Computed properties of In2GaAsSb2 (Pm)

The starting structure is that of InSb (F-43m), with 1/3 of the In replaced by Ga and 1/3 of the Sb replaced by As in one ordered arrangement.

Method
VASP relaxed the cell in PBE, with PBE PAW potentials (Ga_d, As, In_d, Sb), a 520 eV cutoff, Gaussian smearing of 0.02 eV. A copy was also relaxed with the machine-learned potential PET-MAD-S 1.6 and r2SCAN (VASP).

Computing times, on virtual CPUs of a shared server
Method | k-points | One run
PBE (VASP) | 4×6×3 | 4.4 min on 4 CPUs
r2SCAN (VASP) | 4×6×3 | 4.3 min on 12 CPUs
PET-MAD-S 1.6 | n/a | under 1 s on 1 CPU
One run is the wall time to compute the 12-atom cell from scratch, at fixed geometry with those k-points, plus any analysis of its bands, orbitals and charges, which differs between methods.

Structure
data_In2GaAsSb2
_symmetry_space_group_name_H-M 'Pm'
_symmetry_Int_Tables_number 6
_cell_length_a 7.784
_cell_length_b 4.483
_cell_length_c 11.007
_cell_angle_alpha 90
_cell_angle_beta 90.03
_cell_angle_gamma 90
loop_
_atom_site_label
_atom_site_fract_x
_atom_site_fract_y
_atom_site_fract_z
Ga1 0.4911 0.5 0.9923
Ga2 0.8315 0.5 0.669
As1 0.0027 0 0.2466
As2 0.3442 0 0.9263
In1 0.0113 0 0.0022
In2 0.6787 0 0.3261
In3 0.1561 0.5 0.3297
In4 0.3343 0 0.6823
Sb1 0.4974 0.5 0.2361
Sb2 0.1551 0.5 0.5897
Sb3 0.6756 0 0.587
Sb4 0.8221 0.5 0.9126

Properties
Formation energy (eV/atom): PBE gives −0.155, PET-MAD-S 1.6 gives −0.260
Volume per atom (Å³): PBE gives 32.01, PET-MAD-S 1.6 gives 30.68, r2SCAN gives 30.83
Bulk modulus (GPa): PET-MAD-S 1.6 gives 48

It has no band gap in PBE.

Stability
At 0 K, PET-MAD-S 1.6 finds no imaginary vibration in a supercell of 24 atoms.